Relaxed structures: TiO

In TiO, a fraction x of the Ti atoms was replaced by Zr. Every composition used one cell of 12 atoms with 6 of these sites, and the atoms and the lattice relaxed.

ZrO (P-62m), relaxed in PBE (VASP):
{"group": "P-62m", "cell": {"a": 5.313, "c": 3.201}, "sites": [["O", "3f", 0, 0.5948, 0], ["Zr", "1a", 0, 0, 0], ["Zr", "2d", "1/3", "2/3", 0.5]]}
